Trigonal Mn5NiO8 from first principles

This crystal was derived from Fe5NiO8 (R-3m) by replacing Fe by Mn.

How was it computed?
Structure relaxed by PBE in the program VASP. Relaxed separately: the machine-learned potential MACE-MPA-0.

Computing times, on virtual CPUs of a shared server
Method | k-points | Work | Runs | Total CPU time
PBE (VASP) | 7×7×7 | 3 cells of 14 atoms, relaxed | 20 | 6.7 h
MACE-MPA-0 | n/a | 3 cells of 14 atoms, relaxed, some with phonons and elastic constants | 55 | 0.4 min
This crystal was computed as one of a series. A total includes any relaxation, mostly from another method's geometry, and further runs for band edges, spin states, other properties or references, whose cells and meshes can differ.

A machine-learned potential finds that this structure, once disturbed, distorts and gains at least 10 meV per atom. The last PBE run on this cell left a force of 0.21 eV/Å and a stress of 1.9 GPa, so it isn't at rest in the electronic state that this run found. The density of states is a broadened average over interpolated bands, and can be 20% or more from the value at the Fermi level itself. PBE often misses the gap of magnetic compounds like this one. The formation energy's elemental references include antiferromagnetic fcc Mn. Bulk Mn5NiO8 was computed with parallel spins. At its relaxed geometry under PBE, one antiparallel start ends about 225 meV per magnetic atom lower, so the moment, gap and stability given are not the ground state's. A review of the runs doubts the spin moment per atom, density of states and formation energy from PBE (VASP), as the run may have ended in a false, metastable or unconverged electronic or spin state.

What does the calculation predict?
Property | PBE | MACE-MPA-0
Formation energy (eV/atom) | −1.437 | n/a
Spin moment per atom (μB) | 1.48 | n/a
Volume per atom (Å³) | 11.06 | 11.46
Density of states within 0.4 eV of E_F (states/eV per atom) | 0.76 | n/a

It has no band gap in PBE, and the states at the Fermi level are mainly Ni d, Mn d and O p. In Quantum ESPRESSO, PBE gives a spin moment per atom of 1.36 μB and a density of states within 0.4 eV of E_F of 0.41 states/eV per atom. Local-orbital PBEsol in the program SIESTA disagrees on the density of states within 0.4 eV of E_F, giving 0.47 states/eV per atom.

What is known of its stability?
At 0 K, MACE-MPA-0 finds it unstable, with imaginary vibration at the zone centre (down to 237i cm⁻¹).

Where are the atoms?
data_Mn5NiO8
_symmetry_space_group_name_H-M 'R-3m'
_symmetry_Int_Tables_number 166
_cell_length_a 6.055
_cell_length_b 6.055
_cell_length_c 14.625
_cell_angle_alpha 90
_cell_angle_beta 90
_cell_angle_gamma 120
loop_
_atom_site_label
_atom_site_fract_x
_atom_site_fract_y
_atom_site_fract_z
O1 0 0 0.2555
O2 0.1821 0.3642 0.0731
Mn1 0 0 0.1203
Mn2 0 0.5 0
Ni1 0 0 0.5